Relaxed structures: Nb3CN2

Films of Nb3CN2 with (11-20) faces were cut to different thicknesses. Each has the bulk's composition, and bare surfaces. The in-plane lattice was held at the bulk's, and all atoms relaxed.

The (11-20) surface of Nb3CN2 (P-6m2), 4.5 Å film, relaxed in PBE:
18
Lattice="8.6144 0 0 0 5.1837 0 0 0 15.9926" pbc="T T F"
Nb 0 0.948 6.613
Nb 2.867 1.015 6.589
Nb 5.748 1.015 6.589
C 4.307 2.518 6.638
N 1.398 2.456 6.675
N 7.217 2.456 6.675
C 4.307 0.048 7.996
Nb 0 3.432 7.996
Nb 2.872 3.443 7.996
Nb 5.742 3.443 7.996
N 1.404 5.144 7.996
N 7.211 5.144 7.996
N 1.398 2.456 9.318
N 7.217 2.456 9.318
Nb 0 0.948 9.38
Nb 2.867 1.015 9.404
Nb 5.748 1.015 9.404
C 4.307 2.518 9.354

The (11-20) surface of Nb3CN2 (P-6m2), 6.0 Å film, relaxed in PBE:
24
Lattice="8.6144 0 0 0 5.1837 0 0 0 17.489" pbc="T T F"
Nb 0 0.985 6.638
Nb 2.872 1.007 6.594
Nb 5.742 1.007 6.594
N 1.412 2.446 6.714
N 7.203 2.446 6.714
C 4.307 2.486 6.663
C 4.307 0.025 7.958
Nb 0 3.441 7.998
Nb 2.874 3.462 7.988
Nb 5.74 3.462 7.988
N 1.403 5.167 7.958
N 7.211 5.167 7.958
Nb 0 0.85 9.491
Nb 2.874 0.87 9.501
Nb 5.74 0.87 9.501
N 1.403 2.576 9.531
C 4.307 2.617 9.531
N 7.211 2.576 9.531
N 1.412 5.037 10.775
N 7.203 5.037 10.775
C 4.307 5.078 10.826
Nb 0 3.577 10.85
Nb 2.872 3.599 10.895
Nb 5.742 3.599 10.895

The (11-20) surface of Nb3CN2 (P-6m2), 7.5 Å film, relaxed in PBE:
30
Lattice="8.6144 0 0 0 5.1837 0 0 0 18.9853" pbc="T T F"
Nb 0 0.975 6.637
Nb 2.864 1.004 6.591
Nb 5.75 1.004 6.591
N 1.4 2.444 6.724
N 7.215 2.444 6.724
C 4.307 2.474 6.659
C 4.307 0.014 7.941
Nb 0 3.454 8.018
Nb 2.876 3.457 7.994
Nb 5.739 3.457 7.994
N 1.407 5.17 7.982
N 7.208 5.17 7.982
Nb 0 0.854 9.493
Nb 2.871 0.869 9.493
Nb 5.744 0.869 9.493
N 1.407 2.612 9.493
C 4.307 2.623 9.493
N 7.207 2.612 9.493
C 4.307 0.014 11.044
Nb 0 3.454 10.968
Nb 2.876 3.457 10.992
Nb 5.739 3.457 10.992
N 1.407 5.17 11.003
N 7.208 5.17 11.003
Nb 0 0.975 12.348
N 1.4 2.444 12.261
N 7.215 2.444 12.261
C 4.307 2.474 12.327
Nb 2.864 1.004 12.395
Nb 5.75 1.004 12.395

The (11-20) surface of Nb3CN2 (P-6m2), 9.0 Å film, relaxed in PBE:
36
Lattice="8.6144 0 0 0 5.1837 0 0 0 20.4816" pbc="T T F"
Nb 0 0.975 6.636
Nb 2.856 1.005 6.58
Nb 5.758 1.005 6.58
C 4.307 2.473 6.647
N 1.398 2.451 6.719
N 7.216 2.451 6.719
C 4.307 0.015 7.915
Nb 0 3.442 8.02
Nb 2.877 3.455 7.975
Nb 5.737 3.455 7.975
N 1.405 5.165 7.98
N 7.209 5.165 7.98
Nb 0 0.865 9.505
Nb 2.88 0.863 9.495
Nb 5.735 0.863 9.495
N 1.411 2.604 9.507
C 4.307 2.613 9.477
N 7.203 2.604 9.507
N 1.411 0.013 10.974
C 4.307 0.021 11.005
N 7.203 0.013 10.974
Nb 0 3.457 10.977
Nb 2.88 3.454 10.986
Nb 5.735 3.454 10.986
Nb 0 0.85 12.461
Nb 2.877 0.863 12.506
Nb 5.737 0.863 12.506
N 1.405 2.574 12.502
N 7.209 2.574 12.502
C 4.307 2.607 12.567
Nb 0 3.567 13.845
N 1.398 5.042 13.762
N 7.216 5.042 13.762
C 4.307 5.065 13.835
Nb 2.856 3.597 13.902
Nb 5.758 3.597 13.902
